Relaxed structures: W2MoN3

In W2MoN3, every Mo atom was replaced by Al, Ti or Ta. Each began in the structure of W2MoN3, and the atoms and the lattice relaxed within its symmetry.

W2MoN3 (P-6m2), relaxed in rSCAN (VASP):
{"group": "P-6m2", "cell": {"a": 2.857, "c": 8.659}, "sites": [["Mo", "1a", 0, 0, 0], ["N", "1f", "2/3", "1/3", 0.5], ["N", "2i", "2/3", "1/3", 0.1755], ["W", "2g", 0, 0, 0.3332]]}

W2MoN3 (P-6m2), relaxed in PBE (CP2K):
{"group": "P-6m2", "cell": {"a": 2.862, "c": 8.678}, "sites": [["Mo", "1a", 0, 0, 0], ["N", "1f", "2/3", "1/3", 0.5], ["N", "2i", "2/3", "1/3", 0.1789], ["W", "2g", 0, 0, 0.334]]}

W2AlN3 (P-6m2), unstable to distortion according to a learned potential, relaxed in PBEsol (VASP):
{"group": "P-6m2", "cell": {"a": 2.828, "c": 8.473}, "sites": [["Al", "1a", 0, 0, 0], ["N", "1f", "2/3", "1/3", 0.5], ["N", "2i", "2/3", "1/3", 0.1647], ["W", "2g", 0, 0, 0.3309]]}

W2AlN3 (P-6m2), unstable to distortion according to a learned potential, relaxed in PBE (CP2K):
{"group": "P-6m2", "cell": {"a": 2.846, "c": 8.552}, "sites": [["Al", "1a", 0, 0, 0], ["N", "1f", "2/3", "1/3", 0.5], ["N", "2i", "2/3", "1/3", 0.17], ["W", "2g", 0, 0, 0.3321]]}

W2TiN3 (P-6m2), relaxed in r2SCAN (VASP):
{"group": "P-6m2", "cell": {"a": 2.872, "c": 8.452}, "sites": [["N", "1f", "2/3", "1/3", 0.5], ["N", "2i", "2/3", "1/3", 0.171], ["Ti", "1a", 0, 0, 0], ["W", "2g", 0, 0, 0.3306]]}

W2TiN3 (P-6m2), relaxed in PBE (CP2K):
{"group": "P-6m2", "cell": {"a": 2.873, "c": 8.456}, "sites": [["N", "1f", "2/3", "1/3", 0.5], ["N", "2i", "2/3", "1/3", 0.1719], ["Ti", "1a", 0, 0, 0], ["W", "2g", 0, 0, 0.3308]]}

W2TaN3 (P-6m2), relaxed in r2SCAN (VASP):
{"group": "P-6m2", "cell": {"a": 2.892, "c": 8.645}, "sites": [["N", "1f", "2/3", "1/3", 0.5], ["N", "2i", "2/3", "1/3", 0.1684], ["Ta", "1a", 0, 0, 0], ["W", "2g", 0, 0, 0.3349]]}

W2TaN3 (P-6m2), relaxed in rSCAN (VASP):
{"group": "P-6m2", "cell": {"a": 2.888, "c": 8.64}, "sites": [["N", "1f", "2/3", "1/3", 0.5], ["N", "2i", "2/3", "1/3", 0.1683], ["Ta", "1a", 0, 0, 0], ["W", "2g", 0, 0, 0.3349]]}

W2TaN3 (P-6m2), relaxed in PBE (CP2K):
{"group": "P-6m2", "cell": {"a": 2.89, "c": 8.647}, "sites": [["N", "1f", "2/3", "1/3", 0.5], ["N", "2i", "2/3", "1/3", 0.1682], ["Ta", "1a", 0, 0, 0], ["W", "2g", 0, 0, 0.3347]]}
